Monoclinic VFePdNi from first principles

VFePdNi was derived from MnFePdNi (P2/m; itself made from NiFe by substitution) by replacing Mn by V.

PBEsol: plane-wave DFT (our DFT code), gave the structure
SevenNet-0: machine-learned potential, relaxed for itself
TM: meta-GGA DFT (VASP), at the PBEsol geometry

Computing times, on virtual CPUs of a shared AMD EPYC server
Method | k-points | One run
PBEsol (our DFT code) | 8×13×8 | 65 s on 1 CPU
r2SCAN (our DFT code) | 8×13×8 | 70 s on 1 CPU
TM (VASP) | 8×13×8 | not given
SevenNet-0 | n/a | under 1 s on 1 CPU
PBEsol+DMFT (w2dynamics) | 16×10×10 | not given
One run is the wall time to compute the 4-atom cell from scratch, at fixed geometry with those k-points, plus any analysis of its bands, orbitals and charges, which differs between methods. DMFT's k-points and times are for primitive cells, which can have fewer atoms, and one run covers its bands and all the iterations of its loop.

TM is Tao and Mo's meta-GGA, which comes from an expansion of the density matrix. The density of states is a broadened average over interpolated bands, and can be 20% or more from the value at the Fermi level itself. Bulk VFePdNi was computed with parallel spins. At its relaxed geometry under PBEsol, the lower of two antiparallel starts ends within 15 meV per magnetic atom, so the true order is left open.

Formation energy (eV/atom): PBEsol gives −0.056, SevenNet-0 gives −0.075
Spin moment per atom (μB): PBEsol gives 0.63, TM gives 0.67
Volume per atom (Å³): PBEsol gives 12.27, SevenNet-0 gives 12.73
Bulk modulus (GPa): PBEsol gives 204, SevenNet-0 gives 176
Density of states at E_F (states/eV per atom): PBEsol gives 0.95, TM gives 0.80
Shear modulus (GPa): PBEsol gives 98, SevenNet-0 gives 35
Debye temperature from elasticity (K): PBEsol gives 470, SevenNet-0 gives 286

It has no band gap in PBEsol, and the states at the Fermi level are mainly V d and Fe d. The hybrid HSE06 in our DFT code has no result, as it relaxes the parent to another structure. Dynamical mean-field theory (PBEsol+DMFT in w2dynamics; U = 6.6 eV and J = 0.82 eV on Fe d; U = 8.5 eV and J = 0.93 eV on Ni d; U = 5.1 eV and J = 0.7 eV on Pd d; U = 4.9 eV and J = 0.64 eV on V d) describes the paramagnet at 600 K. Such results depend on U and J. The paramagnet is a bad metal, in which d electrons of Fe scatter too strongly to form quasiparticles, so it has no mass enhancement. It has unscreened d moments of up to 1.9 μB.

At 0 K, PBEsol finds no imaginary vibration at the zone centre, though SevenNet-0 finds it unstable, with imaginary vibration in a supercell of 64 atoms (down to 104i cm⁻¹).

The crystal is monoclinic (P2/m). Its primitive cell in POSCAR format:
VFePdNi
1.0
4.5107 0 -0.0977
0 2.5823 0
-1.5715 0 4.2485
V Fe Ni Pd
1 1 1 1
Direct
0.5 0 0.5
0 0 0
0 0.5 0.5
0.5 0.5 0